Relaxed structures from a DFT study of interstitial Fe in MoSi2 (P6222)

They can include metastable forms and reference structures, such as a clean host or a free molecule. Learned potentials proposed many of the starting structures, and made any amorphous part.

A periodic cell (FeMo24Si48, charge +2), relaxed in r2SCAN:
73
Lattice="0 -7.9397 -6.5772 0 -7.9397 6.5772 -9.1679 0 -6.5772" pbc="T T T"
Si -8.049 -8.598 -10.958
Mo -8.028 -9.92 -8.781
Si -8.047 -7.286 -8.766
Si -7.995 -4.611 -8.768
Si -5.704 -8.625 -8.711
Mo -5.731 -5.956 -8.694
Si -7.233 -13.091 -6.824
Si -6.865 -10.583 -6.56
Si -9.144 -9.249 -6.567
Si -4.579 -9.248 -6.576
Mo -6.869 -7.942 -6.558
Mo -2.299 -7.939 -6.556
Si -9.144 -6.651 -6.568
Si -4.573 -6.65 -6.557
Si -6.885 -5.262 -6.557
Mo -9.158 -3.973 -6.556
Mo -4.587 -3.969 -6.557
Si -6.878 -2.663 -6.577
Si -9.161 -1.306 -6.584
Mo -8.055 -13.918 -4.365
Si -8.013 -11.269 -4.385
Si -3.41 -11.25 -4.383
Mo -5.738 -9.91 -4.373
Mo -1.146 -9.924 -4.399
Si -8.04 -8.603 -4.367
Si -3.464 -8.618 -4.414
Si -5.723 -7.282 -4.36
Si -1.119 -7.287 -4.371
Mo -8.009 -5.964 -4.374
Mo -3.454 -5.943 -4.374
Si -5.739 -4.626 -4.358
Si -1.169 -4.621 -4.365
Si -7.997 -3.291 -4.417
Si -3.42 -3.307 -4.368
Mo -5.727 -1.995 -4.374
Si -5.765 -15.324 -4.221
Si -5.698 -12.462 -4.219
Si -3.375 -7.341 -2.32
Si -8.093 -4.567 -2.322
Si -3.469 -15.24 -2.192
Mo -1.149 -13.894 -2.178
Si -3.417 -12.566 -2.188
Si -1.206 -11.243 -2.193
Mo -8.038 -9.944 -2.201
Mo -3.435 -9.932 -2.204
Si -5.688 -8.6 -2.163
Si -1.091 -8.606 -2.193
Si -8.073 -7.296 -2.18
Mo -1.148 -5.958 -2.179
Si -3.392 -4.616 -2.179
Si -5.777 -3.311 -2.161
Si -1.153 -3.315 -2.19
Mo -3.425 -1.969 -2.203
Si -5.759 -11.227 -2.134
Mo -5.731 -5.957 -2.145
Si -4.231 -6.772 -0.238
Si -0.051 -14.621 0.012
Si -2.314 -13.199 0.008
Mo -0.064 -11.86 0.001
Si -2.312 -10.602 0.011
Si -4.592 -9.271 0.017
Mo -6.928 -8.002 -0.029
Mo -2.223 -7.991 0.003
Si -2.242 -5.232 0.011
Mo -4.526 -3.906 -0.027
Si -2.296 -2.665 -0.007
Fe -5.73 -5.951 0.807
Mo -1.147 -9.923 2.19
Si -3.449 -8.579 2.193
Si -1.126 -7.286 2.212
Mo -3.407 -5.932 2.212
Si -1.175 -4.623 2.207
Si -1.143 -8.596 4.387

A periodic cell (FeMo24Si48, atomic moments summing to 1.9 μB), relaxed in r2SCAN:
73
Lattice="0 -7.9397 -6.5772 0 -7.9397 6.5772 -9.1679 0 -6.5772" pbc="T T T"
Si -8.051 -8.593 -10.958
Mo -8.029 -9.925 -8.783
Si -8.046 -7.288 -8.763
Si -8 -4.607 -8.768
Si -5.707 -8.634 -8.698
Mo -5.731 -5.955 -8.708
Si -7.205 -13.092 -6.831
Mo -4.543 -11.825 -6.604
Si -6.866 -10.576 -6.56
Si -9.151 -9.252 -6.566
Si -4.574 -9.256 -6.572
Mo -6.874 -7.949 -6.556
Mo -2.296 -7.939 -6.562
Si -9.15 -6.651 -6.574
Si -4.573 -6.651 -6.566
Si -6.886 -5.26 -6.566
Mo -9.162 -3.972 -6.561
Mo -4.584 -3.961 -6.556
Si -6.884 -2.655 -6.572
Fe -5.728 -13.889 -5.709
Mo -8.059 -13.896 -4.354
Si -8.018 -11.259 -4.386
Si -3.407 -11.255 -4.382
Mo -5.733 -9.901 -4.361
Mo -1.146 -9.924 -4.389
Si -8.043 -8.595 -4.368
Si -3.456 -8.614 -4.415
Si -5.72 -7.281 -4.37
Si -1.122 -7.284 -4.377
Mo -8.021 -5.963 -4.387
Mo -3.441 -5.945 -4.388
Si -5.742 -4.628 -4.367
Si -1.163 -4.623 -4.367
Si -8.004 -3.296 -4.417
Si -3.416 -3.315 -4.369
Mo -5.73 -2.006 -4.362
Si -5.77 -15.364 -4.199
Si -5.692 -12.42 -4.196
Si -3.371 -7.334 -2.319
Si -8.095 -4.575 -2.319
Si -3.465 -15.244 -2.193
Mo -1.148 -13.892 -2.18
Si -3.418 -12.565 -2.186
Si -1.202 -11.247 -2.192
Mo -8.043 -9.941 -2.205
Mo -3.433 -9.926 -2.205
Si -5.691 -8.59 -2.168
Si -1.094 -8.604 -2.191
Si -8.065 -7.292 -2.181
Mo -5.732 -5.956 -2.179
Mo -1.149 -5.958 -2.179
Si -3.401 -4.621 -2.179
Si -5.773 -3.321 -2.167
Si -1.159 -3.313 -2.191
Mo -3.421 -1.972 -2.206
Si -5.757 -11.217 -2.12
Si -4.263 -6.776 -0.248
Si -0.029 -14.623 0.007
Si -2.309 -13.198 0.003
Mo -0.053 -11.87 0
Si -2.305 -10.598 0.012
Si -4.592 -9.279 0.016
Mo -6.912 -8.022 -0.031
Mo -2.236 -7.981 0
Si -2.265 -5.229 0.005
Si -2.291 -2.656 -0.007
Si 0.001 -1.314 -0.007
Mo -1.147 -9.924 2.189
Si -3.443 -8.59 2.193
Si -1.131 -7.286 2.208
Mo -3.402 -5.955 2.222
Si -1.171 -4.627 2.201
Si -1.137 -8.598 4.387

A periodic cell (FeMo24Si48, charge -2), relaxed in r2SCAN:
73
Lattice="0 -7.9397 -6.5772 0 -7.9397 6.5772 -9.1679 0 -6.5772" pbc="T T T"
Si -7.77 -8.609 -10.764
Si -7.969 -4.619 -8.774
Mo -7.995 -9.944 -8.717
Si -5.698 -8.584 -8.747
Si -8.055 -7.266 -8.743
Mo -5.698 -5.935 -8.742
Si -9.053 -14.339 -6.786
Si -6.841 -13.197 -6.591
Mo -4.583 -11.909 -6.561
Si -6.853 -10.613 -6.565
Si -4.587 -9.24 -6.583
Mo -2.349 -8.008 -6.639
Mo -6.876 -7.929 -6.57
Si -9.16 -6.653 -6.569
Si -4.564 -6.662 -6.581
Si -6.871 -5.259 -6.575
Mo -9.162 -4.003 -6.595
Si -6.874 -2.635 -6.573
Mo -4.581 -3.971 -6.544
Fe -0.001 -7.938 -5.48
Si -5.684 -15.191 -4.379
Si -5.743 -12.558 -4.363
Si -7.989 -11.286 -4.386
Si -3.429 -11.261 -4.366
Mo -5.729 -9.917 -4.395
Si -8.037 -8.592 -4.399
Si -3.488 -8.626 -4.376
Si -5.714 -7.279 -4.394
Mo -8.025 -5.945 -4.394
Mo -3.461 -5.945 -4.377
Si -1.136 -4.659 -4.4
Si -5.778 -4.594 -4.385
Si -8.035 -3.28 -4.402
Si -3.394 -3.344 -4.386
Mo -5.713 -1.993 -4.38
Mo -7.94 -13.868 -4.327
Mo -1.234 -9.949 -4.329
Si -1.401 -7.268 -4.189
Si -3.479 -15.24 -2.196
Mo -1.168 -13.874 -2.248
Si -3.43 -12.571 -2.174
Si -1.205 -11.262 -2.196
Si -5.744 -11.249 -2.174
Mo -8.008 -9.947 -2.246
Mo -3.477 -9.946 -2.165
Si -5.696 -8.581 -2.195
Si -1.119 -8.613 -2.166
Si -8.034 -7.305 -2.229
Si -3.477 -7.298 -2.171
Mo -5.7 -5.93 -2.227
Si -7.978 -4.598 -2.221
Si -3.437 -4.621 -2.192
Si -5.737 -3.322 -2.192
Si -1.197 -3.344 -2.222
Mo -3.475 -2.012 -2.227
Mo -1.18 -5.94 -2.139
Si -0.116 -1.54 -0.207
Mo -6.816 -7.872 -0.062
Si -2.294 -13.245 0.004
Mo -0.004 -11.877 -0.017
Si -2.296 -10.621 0.003
Si -4.604 -9.218 -0.005
Si -0.006 -9.226 0.008
Mo -2.289 -7.95 0.007
Si -4.58 -6.641 -0.007
Si -2.314 -5.267 0.012
Si -2.326 -2.682 -0.015
Mo -1.148 -9.93 2.183
Si -3.457 -8.599 2.184
Si -1.134 -7.287 2.177
Mo -3.447 -5.96 2.183
Si -1.182 -4.591 2.192
Si -1.141 -8.578 4.349

A periodic cell (FeMo24Si48, charge -1, atomic moments summing to 1 μB), relaxed in r2SCAN:
73
Lattice="0 -7.9397 -6.5772 0 -7.9397 6.5772 -9.1679 0 -6.5772" pbc="T T T"
Si -7.756 -8.601 -10.744
Si -7.971 -4.618 -8.772
Mo -7.998 -9.94 -8.722
Si -5.699 -8.581 -8.747
Si -8.051 -7.257 -8.732
Mo -5.704 -5.937 -8.748
Si -9.039 -14.344 -6.8
Si -6.836 -13.197 -6.591
Mo -4.585 -11.91 -6.563
Si -6.854 -10.612 -6.569
Si -4.591 -9.238 -6.587
Mo -2.356 -7.991 -6.63
Mo -6.876 -7.927 -6.567
Si -9.163 -6.652 -6.565
Si -4.573 -6.656 -6.583
Si -6.873 -5.257 -6.577
Si -6.874 -2.639 -6.576
Mo -4.584 -3.971 -6.547
Fe -0.004 -7.939 -5.464
Si -5.68 -15.19 -4.385
Si -5.747 -12.557 -4.367
Si -7.988 -11.272 -4.388
Si -3.426 -11.263 -4.37
Mo -5.728 -9.92 -4.397
Si -8.037 -8.59 -4.4
Si -3.49 -8.631 -4.38
Si -5.711 -7.282 -4.391
Mo -3.453 -5.95 -4.376
Mo -8.023 -5.946 -4.395
Si -1.143 -4.653 -4.395
Si -5.773 -4.598 -4.384
Si -8.027 -3.287 -4.397
Si -3.399 -3.339 -4.385
Mo -5.718 -1.988 -4.383
Mo -7.96 -13.856 -4.341
Mo -1.215 -9.96 -4.341
Si -1.416 -7.273 -4.168
Si -3.48 -15.238 -2.197
Mo -1.162 -13.876 -2.244
Si -3.432 -12.572 -2.176
Si -1.205 -11.263 -2.193
Si -5.743 -11.248 -2.177
Mo -8.013 -9.944 -2.245
Mo -3.471 -9.945 -2.171
Si -5.695 -8.585 -2.195
Si -1.12 -8.621 -2.156
Si -8.023 -7.308 -2.236
Si -3.475 -7.301 -2.17
Mo -5.704 -5.936 -2.223
Si -7.976 -4.601 -2.219
Si -3.436 -4.619 -2.19
Si -5.738 -3.322 -2.192
Si -1.198 -3.339 -2.22
Mo -3.47 -2.006 -2.226
Mo -1.175 -5.941 -2.142
Si -0.129 -1.536 -0.223
Mo -6.811 -7.889 -0.052
Si -2.295 -13.241 0.002
Mo -0.001 -11.888 -0.01
Si -2.295 -10.623 0.001
Si -4.595 -9.224 -0.008
Si -0.004 -9.228 0.01
Mo -2.29 -7.952 0.011
Si -4.578 -6.642 -0.01
Si -2.315 -5.265 0.009
Mo 0 -3.99 -0.013
Si -2.333 -2.68 -0.015
Mo -1.147 -9.93 2.181
Si -3.458 -8.598 2.187
Si -1.132 -7.288 2.177
Mo -3.445 -5.96 2.182
Si -1.182 -4.605 2.19
Si -1.149 -8.574 4.341

A periodic cell (FeMo24Si48, charge +1, atomic moments summing to 1 μB), relaxed in r2SCAN:
73
Lattice="0 -7.9397 -6.5772 0 -7.9397 6.5772 -9.1679 0 -6.5772" pbc="T T T"
Si -8.049 -8.599 -10.956
Mo -8.029 -9.921 -8.78
Si -8.047 -7.288 -8.763
Si -7.995 -4.609 -8.767
Si -5.703 -8.621 -8.704
Mo -5.731 -5.955 -8.701
Si -7.235 -13.1 -6.834
Si -6.865 -10.577 -6.56
Si -4.579 -9.255 -6.572
Si -9.15 -9.249 -6.566
Mo -6.873 -7.946 -6.557
Mo -2.3 -7.937 -6.558
Si -9.147 -6.649 -6.571
Si -4.574 -6.648 -6.561
Si -6.885 -5.263 -6.561
Mo -9.159 -3.973 -6.558
Mo -4.586 -3.964 -6.556
Si -6.879 -2.656 -6.572
Mo -8.053 -13.91 -4.363
Si -8.018 -11.264 -4.385
Si -3.41 -11.25 -4.38
Mo -5.735 -9.91 -4.358
Mo -1.147 -9.924 -4.387
Si -8.04 -8.601 -4.368
Si -3.459 -8.618 -4.415
Si -5.725 -7.286 -4.364
Si -1.122 -7.288 -4.374
Mo -8.012 -5.966 -4.375
Mo -3.449 -5.943 -4.377
Si -5.736 -4.622 -4.361
Si -1.166 -4.622 -4.367
Si -8.002 -3.292 -4.417
Si -3.419 -3.309 -4.368
Mo -5.727 -1.997 -4.359
Si -5.773 -15.333 -4.215
Si -5.69 -12.452 -4.214
Si -3.372 -7.338 -2.323
Si -8.094 -4.57 -2.323
Si -3.469 -15.242 -2.192
Mo -1.152 -13.894 -2.182
Si -3.417 -12.564 -2.186
Si -1.204 -11.245 -2.192
Mo -8.04 -9.939 -2.201
Mo -3.433 -9.93 -2.202
Si -5.686 -8.596 -2.163
Si -1.091 -8.606 -2.192
Si -8.075 -7.301 -2.18
Mo -5.731 -5.956 -2.157
Mo -1.145 -5.957 -2.182
Si -3.39 -4.611 -2.18
Si -5.778 -3.315 -2.162
Si -1.155 -3.311 -2.193
Mo -3.423 -1.972 -2.202
Si -5.761 -11.231 -2.126
Si -4.23 -6.763 -0.25
Si -0.048 -14.625 0.01
Si -2.311 -13.201 0.006
Mo -0.057 -11.867 -0.002
Si -2.307 -10.601 0.012
Si -4.593 -9.277 0.017
Mo -6.922 -8.012 -0.028
Mo -2.231 -7.982 -0.001
Si -2.245 -5.226 0.009
Mo -4.534 -3.896 -0.027
Si -2.287 -2.656 -0.005
Si -0.003 -1.314 -0.004
Fe -5.729 -5.951 0.809
Mo -1.146 -9.924 2.19
Si -3.443 -8.585 2.193
Si -1.128 -7.287 2.209
Mo -3.408 -5.941 2.213
Si -1.171 -4.623 2.204
Si -1.14 -8.6 4.385

A periodic cell (FeMo54Si108, charge -2), relaxed in r2SCAN:
163
Lattice="0 0 13.1544 13.7519 0 0 6.876 11.9095 0" pbc="T T T"
Si 11.468 2.631 0.007
Mo 9.172 3.961 0.004
Si 11.457 5.26 -0.001
Si 16.046 5.277 0
Si 4.581 6.632 0
Si 9.17 6.65 -0.001
Mo 11.456 7.948 0.004
Si 9.159 9.279 0.007
Fe -0.001 0 1.096
Si 3.501 0.687 2.199
Si 8.033 0.651 2.191
Mo 5.739 1.993 2.193
Mo 10.277 2.004 2.222
Si 3.428 3.329 2.204
Si 7.988 3.333 2.195
Si 12.615 3.293 2.183
Si 5.748 4.628 2.194
Si 10.345 4.616 2.19
Si 14.931 4.607 2.198
Mo 12.611 5.948 2.187
Mo 3.438 5.955 2.195
Mo 8.017 5.962 2.186
Si 5.696 7.303 2.198
Si 10.283 7.294 2.19
Si 14.88 7.282 2.194
Si 8.013 8.617 2.182
Si 12.639 8.577 2.196
Si 17.2 8.581 2.205
Mo 10.351 9.907 2.222
Mo 14.889 9.917 2.193
Si 17.127 11.223 2.2
Si 12.595 11.259 2.191
Mo 1.238 2.021 2.254
Mo 19.39 9.89 2.255
Si 12.348 0.66 2.396
Si 8.279 11.251 2.396
Si 10.268 0.638 4.409
Si 1.127 0.68 4.417
Si 5.722 0.658 4.392
Mo 3.487 2.008 4.42
Mo 8.014 1.989 4.391
Mo 12.58 2.012 4.44
Si 5.75 3.324 4.393
Si 10.325 3.337 4.394
Si 14.944 3.34 4.389
Si 3.429 4.628 4.388
Si 7.998 4.627 4.382
Si 12.587 4.617 4.377
Mo 5.726 5.947 4.39
Mo 10.313 5.956 4.376
Mo 14.901 5.964 4.391
Si 8.04 7.293 4.377
Si 12.629 7.284 4.382
Si 17.198 7.282 4.388
Si 5.682 8.57 4.389
Si 10.301 8.574 4.393
Si 14.877 8.587 4.393
Mo 8.046 9.9 4.44
Mo 12.613 9.922 4.391
Mo 17.14 9.903 4.419
Si 19.5 11.231 4.417
Si 10.359 11.273 4.409
Si 14.905 11.252 4.392
Mo 2.297 0.006 6.586
Mo 6.875 0 6.579
Si 4.597 1.297 6.584
Si 9.159 1.301 6.582
Si 13.75 1.3 6.589
Si 2.301 2.678 6.58
Si 6.876 2.675 6.576
Si 11.448 2.682 6.587
Mo 4.59 3.983 6.587
Mo 9.165 3.977 6.575
Mo 13.756 3.981 6.578
Si 6.875 5.272 6.577
Si 11.46 5.275 6.573
Si 16.046 5.276 6.579
Si 4.581 6.634 6.579
Si 9.167 6.634 6.573
Si 13.752 6.637 6.578
Mo 6.871 7.928 6.578
Mo 11.462 7.933 6.575
Mo 16.037 7.926 6.587
Si 9.18 9.228 6.587
Si 13.751 9.234 6.576
Si 18.327 9.232 6.58
Si 6.877 10.61 6.59
Si 11.468 10.609 6.582
Si 16.031 10.613 6.584
Mo 18.33 11.904 6.587
Si 3.47 0.653 8.764
Si 8.035 0.651 8.766
Si 12.627 0.651 8.756
Mo 1.153 1.987 8.759
Mo 5.745 1.984 8.757
Mo 10.301 1.986 8.765
Si 3.421 3.333 8.761
Si 8.003 3.318 8.767
Si 12.582 3.336 8.757
Si 5.755 4.617 8.768
Si 10.33 4.622 8.771
Si 14.92 4.627 8.762
Mo 8.027 5.95 8.769
Mo 3.438 5.955 8.767
Mo 12.601 5.96 8.77
Si 5.707 7.282 8.762
Si 10.298 7.288 8.771
Si 14.872 7.292 8.768
Si 8.046 8.574 8.757
Si 12.625 8.592 8.767
Si 17.207 8.576 8.761
Mo 10.327 9.924 8.764
Mo 14.884 9.925 8.757
Mo 19.475 9.922 8.76
Si 8.001 11.259 8.755
Si 12.593 11.259 8.766
Si 17.157 11.257 8.764
Si 1.153 0.636 10.927
Mo 3.482 2.017 10.925
Mo 12.596 2.02 10.905
Si 14.943 3.338 10.935
Si 8.052 7.275 10.95
Si 5.684 8.572 10.936
Mo 8.031 9.89 10.904
Mo 17.146 9.894 10.926
Si 19.474 11.274 10.927
Si 10.264 0.638 10.955
Si 5.722 0.656 10.956
Mo 8.013 1.987 10.955
Si 5.753 3.318 10.951
Si 10.335 3.317 10.966
Si 3.432 4.627 10.953
Si 8.005 4.613 10.962
Si 12.575 4.635 10.95
Mo 5.726 5.945 10.953
Mo 10.313 5.956 10.966
Mo 14.901 5.965 10.953
Si 12.622 7.297 10.962
Si 17.195 7.283 10.953
Si 10.293 8.593 10.966
Si 14.874 8.592 10.951
Mo 12.614 9.925 10.955
Si 10.363 11.273 10.955
Si 14.905 11.254 10.956
Si 13.882 1.543 12.948
Si 6.746 10.366 12.948
Mo 6.876 0 13.149
Mo 2.368 0.064 13.091
Si 4.596 1.306 13.14
Si 9.172 1.28 13.146
Si 2.344 2.689 13.145
Mo 13.751 4.01 13.12
Si 6.88 5.252 13.148
Si 13.747 6.657 13.148
Mo 6.876 7.899 13.12
Si 18.283 9.221 13.146
Si 11.456 10.629 13.146
Si 16.031 10.604 13.14
Mo 18.259 11.845 13.091
Si 6.882 2.664 13.15
Mo 4.596 3.974 13.151
Mo 16.031 7.935 13.152
Si 13.746 9.245 13.15

A periodic cell (FeMo54Si108, charge -1, atomic moments summing to 1 μB), relaxed in r2SCAN:
163
Lattice="0 0 13.1544 13.7519 0 0 6.876 11.9095 0" pbc="T T T"
Si 11.471 2.633 0.004
Mo 9.173 3.959 0.003
Mo 11.457 7.95 0.003
Si 9.159 9.278 0.004
Fe 0.001 0 1.099
Si 3.506 0.69 2.194
Si 8.033 0.651 2.192
Mo 1.223 2.027 2.244
Mo 5.739 1.992 2.192
Mo 10.281 1.998 2.218
Si 3.426 3.332 2.204
Si 7.989 3.333 2.194
Si 12.614 3.293 2.185
Si 5.75 4.626 2.194
Si 10.345 4.616 2.19
Si 14.931 4.616 2.197
Mo 12.613 5.947 2.187
Mo 3.439 5.955 2.193
Mo 8.017 5.964 2.187
Si 5.699 7.295 2.197
Si 10.284 7.294 2.19
Si 14.88 7.284 2.194
Si 8.016 8.618 2.184
Si 12.64 8.577 2.194
Si 17.204 8.579 2.205
Mo 10.349 9.913 2.219
Mo 14.891 9.919 2.193
Mo 19.409 9.885 2.245
Si 17.124 11.221 2.194
Si 12.597 11.259 2.192
Si 12.339 0.651 2.419
Si 8.291 11.262 2.42
Si 10.269 0.637 4.411
Si 1.125 0.69 4.429
Si 5.721 0.658 4.391
Mo 3.477 2.004 4.414
Mo 8.017 1.989 4.388
Mo 12.582 2.01 4.442
Si 5.751 3.324 4.391
Si 10.326 3.336 4.394
Si 14.942 3.341 4.389
Si 3.429 4.628 4.389
Si 7.999 4.626 4.382
Si 12.587 4.618 4.379
Mo 5.727 5.948 4.389
Mo 10.314 5.956 4.375
Mo 14.902 5.964 4.389
Si 8.042 7.292 4.378
Si 12.629 7.285 4.382
Si 17.2 7.282 4.389
Si 5.686 8.57 4.389
Si 10.303 8.575 4.394
Si 14.877 8.586 4.392
Mo 8.046 9.902 4.442
Mo 12.612 9.922 4.388
Mo 17.15 9.907 4.414
Si 19.503 11.222 4.429
Si 10.359 11.273 4.41
Si 14.907 11.253 4.391
Mo 2.299 0.006 6.584
Mo 6.877 0 6.577
Si 4.597 1.299 6.582
Si 9.16 1.302 6.582
Si 13.75 1.302 6.593
Si 2.301 2.679 6.581
Si 6.877 2.675 6.575
Si 11.447 2.683 6.588
Mo 4.591 3.98 6.584
Mo 9.166 3.977 6.574
Mo 13.756 3.981 6.577
Si 6.876 5.272 6.577
Si 11.461 5.276 6.574
Si 16.047 5.276 6.579
Si 4.582 6.633 6.579
Si 9.168 6.634 6.573
Si 13.753 6.638 6.578
Mo 6.872 7.929 6.577
Mo 11.463 7.934 6.573
Mo 16.038 7.928 6.585
Si 9.182 9.227 6.588
Si 13.752 9.235 6.576
Si 18.328 9.23 6.58
Si 6.879 10.609 6.593
Si 11.469 10.609 6.583
Si 16.032 10.611 6.582
Mo 18.33 11.904 6.585
Si 3.472 0.652 8.763
Si 8.036 0.651 8.765
Si 12.627 0.653 8.751
Mo 1.154 1.988 8.76
Mo 5.743 1.984 8.758
Mo 10.303 1.987 8.765
Si 3.423 3.333 8.761
Si 8.004 3.319 8.766
Si 12.583 3.338 8.756
Si 5.756 4.618 8.767
Si 10.33 4.622 8.77
Si 14.921 4.628 8.761
Mo 8.027 5.95 8.77
Mo 3.439 5.955 8.767
Mo 12.602 5.96 8.77
Si 5.708 7.281 8.761
Si 10.299 7.288 8.77
Si 14.874 7.291 8.768
Si 8.047 8.572 8.756
Si 12.626 8.591 8.766
Si 17.207 8.577 8.761
Mo 10.327 9.924 8.765
Mo 14.887 9.925 8.758
Mo 19.476 9.921 8.76
Si 8.002 11.258 8.75
Si 12.594 11.258 8.765
Si 17.158 11.258 8.763
Si 1.162 0.63 10.914
Mo 3.476 2.011 10.929
Mo 12.597 2.017 10.903
Si 14.944 3.337 10.933
Si 12.576 4.635 10.949
Si 8.053 7.276 10.949
Si 5.685 8.573 10.933
Mo 8.031 9.893 10.902
Mo 17.155 9.9 10.93
Si 19.467 11.28 10.913
Si 10.265 0.64 10.954
Si 5.723 0.655 10.953
Mo 8.014 1.987 10.956
Si 5.754 3.319 10.951
Si 10.335 3.319 10.964
Si 3.431 4.627 10.952
Si 8.006 4.614 10.961
Mo 5.729 5.948 10.956
Mo 10.314 5.956 10.966
Mo 14.9 5.962 10.956
Si 12.623 7.296 10.961
Si 17.197 7.284 10.953
Si 10.293 8.592 10.965
Si 14.875 8.591 10.951
Mo 12.614 9.924 10.956
Si 10.363 11.27 10.954
Si 14.907 11.255 10.953
Si 13.896 1.543 12.923
Si 6.733 10.367 12.923
Mo 2.366 0.047 13.099
Mo 6.877 0 13.15
Si 4.599 1.302 13.138
Si 9.166 1.286 13.146
Si 2.349 2.691 13.149
Si 6.881 2.665 13.15
Mo 13.757 4.003 13.125
Si 6.882 5.253 13.149
Si 13.748 6.657 13.149
Mo 6.872 7.905 13.123
Si 13.748 9.245 13.15
Si 18.281 9.219 13.149
Si 11.463 10.623 13.146
Si 16.031 10.607 13.139
Mo 18.265 11.863 13.099
Mo 4.596 3.973 13.151
Si 11.458 5.26 13.153
Si 16.048 5.279 13.152
Si 4.581 6.631 13.153
Si 9.171 6.65 13.153
Mo 16.034 7.937 13.151

A periodic cell (FeMo24Si48, net moment 2 μB), relaxed in HSE06:
73
Lattice="0 -7.9397 -6.5772 0 -7.9397 6.5772 -9.1679 0 -6.5772" pbc="T T T"
Si -8.057 -8.596 -10.961
Mo -8.028 -9.927 -8.786
Si -8.048 -7.287 -8.766
Si -8.008 -4.608 -8.772
Si -5.704 -8.652 -8.683
Mo -5.732 -5.956 -8.727
Si -7.178 -13.093 -6.819
Mo -4.552 -11.819 -6.606
Si -6.862 -10.572 -6.559
Si -9.152 -9.255 -6.57
Si -4.57 -9.266 -6.569
Mo -6.871 -7.949 -6.56
Mo -2.294 -7.94 -6.566
Si -9.153 -6.652 -6.576
Si -4.573 -6.649 -6.574
Si -6.885 -5.262 -6.574
Mo -9.163 -3.97 -6.565
Mo -4.586 -3.961 -6.56
Si -6.888 -2.645 -6.57
Fe -5.727 -13.889 -5.633
Mo -8.073 -13.895 -4.35
Si -8.023 -11.258 -4.391
Si -3.402 -11.253 -4.384
Mo -5.736 -9.888 -4.357
Mo -1.147 -9.924 -4.39
Si -8.044 -8.594 -4.371
Si -3.456 -8.611 -4.417
Si -5.719 -7.276 -4.375
Si -1.129 -7.282 -4.377
Mo -8.022 -5.962 -4.396
Mo -3.44 -5.946 -4.396
Si -5.742 -4.632 -4.372
Si -1.161 -4.624 -4.371
Si -8.005 -3.299 -4.419
Si -3.416 -3.317 -4.372
Mo -5.727 -2.018 -4.359
Si -5.771 -15.42 -4.181
Si -5.691 -12.365 -4.178
Si -3.373 -7.331 -2.316
Si -8.093 -4.578 -2.316
Si -3.458 -15.243 -2.196
Mo -1.137 -13.89 -2.176
Si -3.417 -12.565 -2.189
Si -1.2 -11.248 -2.192
Mo -8.051 -9.942 -2.209
Mo -3.435 -9.925 -2.208
Si -5.697 -8.583 -2.173
Si -1.097 -8.603 -2.191
Si -8.057 -7.293 -2.184
Mo -5.732 -5.956 -2.182
Mo -1.159 -5.961 -2.175
Si -3.409 -4.619 -2.182
Si -5.768 -3.328 -2.172
Si -1.161 -3.314 -2.197
Mo -3.413 -1.971 -2.211
Si -5.761 -11.199 -2.105
Si -4.287 -6.773 -0.236
Si -0.021 -14.624 0.011
Si -2.304 -13.198 0
Mo -0.045 -11.87 -0.002
Si -2.304 -10.595 0.008
Si -4.595 -9.283 0.019
Mo -6.902 -8.028 -0.032
Mo -2.242 -7.98 -0.001
Si -2.272 -5.228 0.009
Si -2.289 -2.651 -0.011
Si -0.001 -1.319 -0.012
Mo -1.147 -9.923 2.181
Si -3.439 -8.592 2.188
Si -1.132 -7.285 2.205
Mo -3.388 -5.956 2.226
Si -1.164 -4.628 2.2
Si -1.136 -8.597 4.381

A periodic cell (FeMo24Si48, charge -1, net moment 1 μB), relaxed in HSE06:
73
Lattice="0 -7.9397 -6.5772 0 -7.9397 6.5772 -9.1679 0 -6.5772" pbc="T T T"
Si -7.764 -8.59 -10.733
Si -7.971 -4.613 -8.77
Mo -7.998 -9.941 -8.715
Si -5.701 -8.58 -8.743
Si -8.055 -7.251 -8.728
Mo -5.702 -5.936 -8.744
Si -9.028 -14.353 -6.815
Si -6.835 -13.199 -6.589
Mo -4.583 -11.909 -6.561
Si -6.855 -10.613 -6.567
Si -4.591 -9.239 -6.585
Mo -2.358 -7.989 -6.639
Mo -6.878 -7.927 -6.566
Si -4.575 -6.653 -6.581
Si -9.164 -6.647 -6.564
Si -6.874 -5.256 -6.575
Si -6.879 -2.627 -6.573
Mo -4.583 -3.971 -6.544
Fe -0.001 -7.938 -5.471
Si -5.682 -15.187 -4.385
Si -5.745 -12.554 -4.364
Si -7.991 -11.277 -4.389
Si -3.427 -11.265 -4.366
Mo -5.726 -9.918 -4.397
Si -8.036 -8.594 -4.403
Si -3.489 -8.632 -4.382
Si -5.713 -7.28 -4.393
Mo -3.451 -5.956 -4.376
Mo -8.027 -5.942 -4.396
Si -1.133 -4.665 -4.399
Si -5.774 -4.595 -4.385
Si -8.038 -3.275 -4.401
Si -3.398 -3.343 -4.385
Mo -5.721 -1.982 -4.379
Mo -7.957 -13.856 -4.328
Mo -1.217 -9.961 -4.328
Si -1.407 -7.287 -4.157
Mo -1.165 -13.879 -2.25
Si -3.482 -15.238 -2.199
Si -3.432 -12.573 -2.175
Si -1.205 -11.268 -2.193
Si -5.742 -11.247 -2.176
Mo -8.009 -9.943 -2.249
Mo -3.473 -9.946 -2.167
Si -5.693 -8.582 -2.197
Si -1.118 -8.628 -2.15
Si -8.02 -7.311 -2.244
Si -3.473 -7.301 -2.167
Mo -5.702 -5.932 -2.226
Si -7.978 -4.599 -2.223
Si -3.438 -4.621 -2.19
Si -5.735 -3.32 -2.191
Si -1.197 -3.342 -2.224
Mo -3.474 -2.009 -2.227
Mo -1.176 -5.94 -2.136
Si -0.138 -1.525 -0.237
Mo -6.809 -7.89 -0.062
Si -2.288 -13.253 0.004
Mo 0.001 -11.895 -0.017
Si -2.293 -10.624 0.003
Si -4.593 -9.227 -0.005
Si -0.004 -9.233 0.012
Mo -2.289 -7.952 0.011
Si -4.577 -6.64 -0.009
Si -2.313 -5.265 0.01
Mo 0 -3.983 -0.019
Si -2.333 -2.679 -0.013
Mo -1.146 -9.934 2.181
Si -3.458 -8.599 2.185
Si -1.135 -7.286 2.173
Mo -3.447 -5.96 2.181
Si -1.179 -4.601 2.189
Si -1.155 -8.571 4.334
